Relaxed structures: Hf5ZrN4O6

One point defect at a time was put into Hf5ZrN4O6: N vacancy (site 1 of 4); Hf vacancy (site 3 of 5); Hf vacancy (site 4 of 5). The perfect cell has 32 atoms. Its lattice was held, and the atoms relaxed.

Hf5ZrN4O6 (Cm), relaxed in PBEsol:
{"group": "Cm", "cell": {"a": 10.505, "b": 4.022, "c": 10.503, "beta": 90.13}, "sites": [["Hf", "2a", 0.1442, 0, 0.0566], ["Hf", "2a", 0.1918, 0, 0.7503], ["Hf", "2a", 0.3082, 0.5, 0.2492], ["Hf", "2a", 0.3561, 0.5, 0.5575], ["Hf", "2a", 0.3561, 0.5, 0.9431], ["N", "2a", 0.1995, 0.5, 0.0781], ["N", "2a", 0.2004, 0.5, 0.4206], ["N", "2a", 0.3004, 0, 0.5794], ["N", "2a", 0.3007, 0, 0.9214], ["O", "2a", 0.0428, 0, 0.6176], ["O", "2a", 0.0434, 0, 0.884], ["O", "2a", 0.2487, 0, 0.2485], ["O", "2a", 0.2521, 0.5, 0.7502], ["O", "2a", 0.4551, 0.5, 0.3845], ["O", "2a", 0.4569, 0.5, 0.1164], ["Zr", "2a", 0.1437, 0, 0.4425]]}

Hf5ZrN4O6 (Cm), relaxed in r2SCAN+D3(BJ)-ATM:
{"group": "Cm", "cell": {"a": 10.521, "b": 4.028, "c": 10.533, "beta": 90.15}, "sites": [["Hf", "2a", 0.1441, 0, 0.0569], ["Hf", "2a", 0.1912, 0, 0.7504], ["Hf", "2a", 0.3088, 0.5, 0.2491], ["Hf", "2a", 0.3561, 0.5, 0.558], ["Hf", "2a", 0.3564, 0.5, 0.9427], ["N", "2a", 0.1994, 0.5, 0.0783], ["N", "2a", 0.2003, 0.5, 0.4201], ["N", "2a", 0.3005, 0, 0.5799], ["N", "2a", 0.3009, 0, 0.9211], ["O", "2a", 0.0426, 0, 0.6177], ["O", "2a", 0.0434, 0, 0.8842], ["O", "2a", 0.2496, 0, 0.2482], ["O", "2a", 0.2514, 0.5, 0.7503], ["O", "2a", 0.4548, 0.5, 0.3848], ["O", "2a", 0.457, 0.5, 0.1162], ["Zr", "2a", 0.1434, 0, 0.442]]}

A neutral N vacancy (site 1 of 4) in Hf5ZrN4O6 (Cm), 32-atom cell, relaxed in r2SCAN:
31
Lattice="-5.2697 2.0163 -0.007 5.2697 6.0488 0.007 -0.0141 4.0325 -10.5517" pbc="T T T"
Hf -1.497 8.119 -9.929
Hf 3.686 10.088 -9.918
N 3.229 8.08 -9.725
O 0.423 4.196 -9.323
O 0.47 8.033 -9.334
O -2.6 8.042 -7.977
O -2.626 4.045 -7.948
Hf -3.295 6.052 -7.95
Hf 2.024 8.05 -7.919
O 0.442 4.015 -6.528
O 0.448 8.059 -6.526
N -2.124 6.049 -6.132
N 3.157 8.054 -6.125
Hf -1.528 4.035 -5.901
Hf -1.522 8.049 -5.879
Zr 1.509 4.019 -4.669
Zr 1.506 8.059 -4.669
N -3.155 4.026 -4.432
N 2.1 6.04 -4.422
O -0.485 4.022 -4.07
O -0.491 8.053 -4.058
O -2.66 2.015 -2.618
Hf -2.004 4.01 -2.626
O -2.632 6.029 -2.598
Hf 3.225 6.052 -2.615
O -0.429 3.991 -1.224
O 4.771 6.076 -1.203
N -3.113 3.997 -0.774
N 2.073 6.069 -0.798
Hf -3.821 2.021 -0.609
Hf 1.536 4.019 -0.61

A neutral N vacancy (site 1 of 4) in Hf5ZrN4O6 (Cm), 32-atom cell, relaxed in PBEsol:
31
Lattice="-5.2525 2.0111 -0.0059 5.2525 6.0334 0.0059 -0.0118 4.0222 -10.5029" pbc="T T T"
Hf -1.497 8.089 -9.888
Hf 3.695 10.045 -9.876
N 3.234 8.052 -9.686
O 0.434 4.161 -9.283
O 0.466 7.992 -9.285
O -2.619 4.042 -7.928
Hf -3.275 6.04 -7.89
O -2.581 8.015 -7.942
Hf 2.03 8.031 -7.887
O 0.442 4.012 -6.499
O 0.449 8.038 -6.498
N -2.117 6.034 -6.1
N 3.149 8.038 -6.096
Hf -1.53 4.024 -5.864
Hf -1.52 8.035 -5.85
Zr 1.504 8.042 -4.656
Zr 1.507 4.013 -4.644
N -3.149 4.018 -4.41
N 2.089 6.028 -4.403
O -0.483 4.012 -4.048
O -0.49 8.044 -4.034
Hf -2.009 4.006 -2.615
O 2.622 4.009 -2.58
Hf 3.205 6.038 -2.609
O 2.588 8.046 -2.593
O -0.43 3.983 -1.22
O 4.762 6.053 -1.204
N -3.112 3.99 -0.772
N 2.074 6.059 -0.778
Hf -3.802 2.021 -0.624
Hf 1.531 4.01 -0.598

A neutral N vacancy (site 1 of 4) in Hf5ZrN4O6 (Cm), 32-atom cell, relaxed in r2SCAN+D3(BJ)-ATM:
31
Lattice="-5.2605 2.0138 -0.007 5.2605 6.0414 0.007 -0.014 4.0276 -10.5328" pbc="T T T"
Hf -1.493 8.106 -9.911
Hf 3.678 10.079 -9.898
N 3.229 8.07 -9.709
O 0.42 4.2 -9.304
O 0.47 8.02 -9.315
O -2.593 8.032 -7.962
O -2.621 4.04 -7.933
Hf -3.288 6.045 -7.936
Hf 2.024 8.041 -7.906
O 0.441 4.008 -6.517
O 0.448 8.049 -6.516
N -2.117 6.041 -6.121
N 3.155 8.044 -6.112
Hf -1.525 4.03 -5.891
Hf -1.518 8.039 -5.871
Zr 1.506 4.014 -4.66
Zr 1.503 8.049 -4.66
N -3.152 4.02 -4.425
N 2.093 6.032 -4.416
O -0.484 4.018 -4.061
O -0.49 8.044 -4.049
Hf -2.002 4.005 -2.622
O -2.628 6.022 -2.595
Hf 3.217 6.045 -2.61
O 2.602 8.054 -2.606
O -0.428 3.982 -1.224
O 4.762 6.071 -1.202
N -3.109 3.992 -0.772
N 2.065 6.061 -0.795
Hf -3.815 2.019 -0.608
Hf 1.534 4.013 -0.609

A neutral Hf vacancy (site 3 of 5) in Hf5ZrN4O6 (Cm), 32-atom cell, spin-polarized, relaxed in r2SCAN:
31
Lattice="-5.2697 2.0163 -0.007 5.2697 6.0488 0.007 -0.0141 4.0325 -10.5517" pbc="T T T"
Hf 3.872 10.034 -9.955
Hf -1.489 8.05 -9.93
N -2.087 5.983 -9.754
N 3.218 8.05 -9.731
O -4.774 6.075 -9.268
O 0.494 8.04 -9.346
O -2.585 8.016 -7.97
Hf -3.229 6 -7.905
Hf 2.042 8.026 -7.93
O 2.685 10.031 -7.864
O 0.497 8.101 -6.577
O 0.494 4.005 -6.49
N -2.048 6.028 -6.114
N 3.19 8.003 -6.088
Hf -1.482 4.017 -5.905
Hf -1.401 8.015 -5.907
Zr 1.53 4.009 -4.584
N 2.031 6.122 -4.614
N -3.126 4.071 -4.526
Zr 1.407 8.175 -4.537
O -0.503 8.067 -4.166
O -0.481 4.022 -4.051
O -2.957 2.214 -2.62
O 2.347 3.924 -2.614
Hf -2.044 4.057 -2.63
O -0.46 4.017 -1.228
O 4.811 6.066 -1.119
Hf -3.827 2.118 -0.71
Hf 1.534 4.001 -0.672
N -3.13 4.068 -0.734
N 1.996 6.108 -0.661

A neutral Hf vacancy (site 3 of 5) in Hf5ZrN4O6 (Cm), 32-atom cell, spin-polarized, relaxed in PBEsol:
31
Lattice="-5.2525 2.0111 -0.0059 5.2525 6.0334 0.0059 -0.0118 4.0222 -10.5029" pbc="T T T"
Hf 3.844 10.051 -9.966
Hf -1.492 8.042 -9.867
N -2.058 6.01 -9.698
N 3.187 8.059 -9.708
O 0.479 8.05 -9.295
O -4.757 6.025 -9.233
Hf -3.223 6.025 -7.874
O -2.585 8.04 -7.926
Hf 2.031 8.043 -7.883
O -2.586 4.017 -7.848
O 0.482 4.027 -6.468
O 0.496 8.035 -6.539
N -2.062 6.044 -6.069
N 3.196 8.026 -6.076
Hf -1.487 4.019 -5.894
Hf -1.415 8.041 -5.815
Zr 1.5 4 -4.568
N -3.125 4.03 -4.517
N 2.066 6.034 -4.517
Zr 1.465 8.073 -4.55
O -0.446 8.062 -4.122
O -0.497 4.012 -4.034
O -2.92 2.171 -2.608
O 2.308 3.873 -2.603
Hf -2.052 4.023 -2.622
O -0.481 4.009 -1.224
O 4.835 6.056 -1.14
Hf -3.767 2.043 -0.688
N -3.136 4.031 -0.717
Hf 1.5 3.997 -0.67
N 2.025 6.033 -0.699

A neutral Hf vacancy (site 3 of 5) in Hf5ZrN4O6 (Cm), 32-atom cell, spin-polarized, relaxed in r2SCAN+D3(BJ)-ATM:
31
Lattice="-5.2605 2.0138 -0.007 5.2605 6.0414 0.007 -0.014 4.0276 -10.5328" pbc="T T T"
Hf -1.486 8.039 -9.911
Hf 3.864 10.022 -9.941
N -2.082 5.977 -9.738
N 3.213 8.04 -9.715
O -4.766 6.066 -9.254
O 0.493 8.031 -9.327
O -2.58 8.007 -7.954
Hf -3.223 5.993 -7.892
Hf 2.039 8.016 -7.915
O 2.681 10.019 -7.851
O 0.496 8.09 -6.563
O 0.492 4.001 -6.481
N -2.043 6.02 -6.102
N 3.185 7.995 -6.075
Hf -1.48 4.011 -5.896
Hf -1.4 8.006 -5.893
Zr 1.528 4.005 -4.574
N 2.027 6.114 -4.6
N -3.123 4.066 -4.517
Zr 1.404 8.164 -4.526
O -0.505 8.057 -4.152
O -0.48 4.017 -4.043
O -2.944 2.206 -2.616
O 2.349 3.924 -2.61
Hf -2.039 4.052 -2.626
O -0.459 4.012 -1.227
O 4.799 6.059 -1.125
Hf -3.822 2.115 -0.712
Hf 1.532 3.998 -0.672
N -3.128 4.062 -0.734
N 1.993 6.099 -0.664

A neutral Hf vacancy (site 4 of 5) in Hf5ZrN4O6 (Cm), 32-atom cell, spin-polarized, relaxed in r2SCAN:
31
Lattice="-5.2697 2.0163 -0.007 5.2697 6.0488 0.007 -0.0141 4.0325 -10.5517" pbc="T T T"
Hf -1.546 8.082 -9.946
Hf 3.753 10.093 -9.925
N 3.173 8.087 -9.778
N -2.111 6.052 -9.733
O 0.448 8.091 -9.367
O -4.814 6.018 -9.316
O 2.482 6.07 -8.104
Hf -3.253 6.125 -7.967
Hf 1.979 8.036 -7.992
O -2.544 4.03 -7.878
O 0.481 3.986 -6.497
O 0.653 8.172 -6.514
N -2.138 5.997 -6.088
N 3.16 8.021 -6.046
Hf -1.477 4.036 -5.926
Zr 1.299 8.069 -4.66
Zr 1.503 4.018 -4.611
N -3.135 4.015 -4.513
N 1.992 6.06 -4.398
O -0.472 4.04 -4.068
O -0.411 7.86 -3.772
O -2.617 2.033 -2.62
Hf -2.004 4.015 -2.62
O 2.581 4.023 -2.645
Hf 3.275 6.077 -2.626
O -0.456 4.033 -1.256
O 4.804 6.131 -1.148
N -3.163 4.037 -0.847
N 2.092 6.058 -0.829
Hf -3.757 2.017 -0.618
Hf 1.521 4.05 -0.634

A neutral Hf vacancy (site 4 of 5) in Hf5ZrN4O6 (Cm), 32-atom cell, spin-polarized, relaxed in PBEsol:
31
Lattice="-5.2525 2.0111 -0.0059 5.2525 6.0334 0.0059 -0.0118 4.0222 -10.5029" pbc="T T T"
Hf -1.536 8.048 -9.89
Hf 3.745 10.06 -9.867
N -2.101 6.029 -9.696
N 3.161 8.057 -9.735
O -4.793 5.976 -9.273
O 0.448 8.059 -9.321
O 2.482 6.042 -8.075
O -2.537 4.014 -7.862
Hf -3.24 6.093 -7.892
Hf 1.978 8 -7.923
O 0.452 4.044 -6.486
O 0.616 8.149 -6.489
N -2.156 5.989 -6.052
N 3.148 8.044 -6.038
Hf -1.497 4.053 -5.881
Zr 1.322 8.035 -4.654
Zr 1.516 4.044 -4.633
N -3.157 4.008 -4.467
N 2.058 6.054 -4.419
O -0.479 4.034 -4.046
O -0.36 7.834 -3.72
O -2.608 2.019 -2.602
Hf -2 4.006 -2.619
O 2.572 4.015 -2.631
Hf 3.275 6.048 -2.634
O -0.458 4.022 -1.246
O 4.785 6.113 -1.14
N -3.159 4.021 -0.832
N 2.091 6.034 -0.82
Hf -3.747 2.003 -0.616
Hf 1.511 4.033 -0.632

A neutral Hf vacancy (site 4 of 5) in Hf5ZrN4O6 (Cm), 32-atom cell, spin-polarized, relaxed in r2SCAN+D3(BJ)-ATM:
31
Lattice="-5.2605 2.0138 -0.007 5.2605 6.0414 0.007 -0.014 4.0276 -10.5328" pbc="T T T"
Hf -1.543 8.074 -9.926
Hf 3.747 10.082 -9.906
N 3.169 8.078 -9.76
N -2.105 6.045 -9.716
O -4.805 6.009 -9.298
O 0.447 8.081 -9.348
O 2.479 6.063 -8.086
Hf -3.245 6.117 -7.951
Hf 1.976 8.027 -7.975
O -2.539 4.026 -7.863
O 0.481 3.98 -6.487
O 0.643 8.168 -6.504
N -2.128 5.993 -6.075
N 3.158 8.008 -6.033
Hf -1.473 4.03 -5.916
Zr 1.295 8.058 -4.653
Zr 1.502 4.015 -4.602
N -3.133 4.011 -4.506
N 1.992 6.053 -4.398
O -0.471 4.034 -4.059
O -0.41 7.826 -3.766
O -2.614 2.031 -2.618
Hf -2.003 4.011 -2.616
O 2.575 4.019 -2.64
Hf 3.269 6.069 -2.624
O -0.456 4.03 -1.254
O 4.795 6.132 -1.149
N -3.161 4.033 -0.844
N 2.087 6.051 -0.829
Hf -3.751 2.015 -0.618
Hf 1.518 4.046 -0.634
